Crystal record: ScCrMn (Amm2)

The starting structure is Materials Project mp-1219323.

Method
VASP relaxed the atoms and the lattice in PBE, with PBE PAW potentials (Sc_sv, Cr_pv, Mn_pv), a 520 eV cutoff, Gaussian smearing of 0.1 eV and 3×6×6 k-points along the computed cell's own vectors. The spins are collinear and spin–orbit coupling is left out, so no moment has an orbital part. An atom's moment is the part within a sphere round it, so the atoms' moments needn't add up to the cell's. In a test, a search of spin orders like the one below ended with antiparallel spins for three in four known antiferromagnets, and with parallel ones for seven in eight ferromagnets.

Computing times, on virtual CPUs of a shared Intel Xeon server
Method | k-points | Work | Runs | Total CPU time
PBE (VASP) | 3×6×6 | 1 cell of 12 atoms, relaxed | 8 | 15 h
A total includes any relaxation, mostly from another method's geometry, and further runs for band edges, spin states, other properties or references, whose cells and meshes can differ.

The PBE formation energy is against the pure elements, each relaxed by the same method, and has no fitted corrections. In a test on known compounds, such values lay typically 0.05 eV per atom from measured enthalpies, and over 0.18 in one case of ten. It doesn't show whether the crystal is stable against other compounds.

Structure
The crystal is orthorhombic (Amm2). Its 12-atom cell in JSON:
{"lattice_angstrom": [[8.0026, 0.0, 0.0], [0.0, 2.4989, 4.3154], [0.0, -2.4989, 4.3154]], "species": ["Sc", "Sc", "Sc", "Sc", "Cr", "Cr", "Cr", "Cr", "Mn", "Mn", "Mn", "Mn"], "fractional": [[0.3088, 0.667, 0.667], [0.1845, 0.3329, 0.3329], [0.8155, 0.3329, 0.3329], [0.6912, 0.667, 0.667], [0.7577, 0.0011, 0.0011], [0.2423, 0.0011, 0.0011], [0.5, 0.6624, 0.1678], [0.5, 0.1678, 0.6624], [0.5, 0.1707, 0.1707], [0.0, 0.3415, 0.8288], [0.0, 0.8288, 0.3415], [0.0, 0.8273, 0.8273]]}

Spin moments in μB, in the same order of atoms:
PBE: 0.00 0.00 0.00 0.00 0.00 0.00 0.00 0.00 0.01 0.00 0.00 0.00

Results
Property | Method and value
Net spin moment of the 12-atom cell | PBE gives 0.00 μB
Formation energy | PBE gives −0.012 eV/atom
Volume | PBE gives 14.38 Å³ per atom

In PBE the state given has no atom with a moment of 0.1 μB or more, and no gap or one of under 0.1 eV. Its spins started with sizes of 3 μB on Cr and 4 μB on Mn. The crystal was first relaxed from a start with parallel spins, and two other patterns of signs were then tried at that geometry. The first state is the one given. The nearest other had antiparallel spins that cancel, and lay within 1 meV per atom of Cr or Mn of it, above or below. So small a difference leaves the true order open. The relaxation kept the symmetry of the atoms and their starting spins. Any distortions of under 0.02 Å were then averaged out.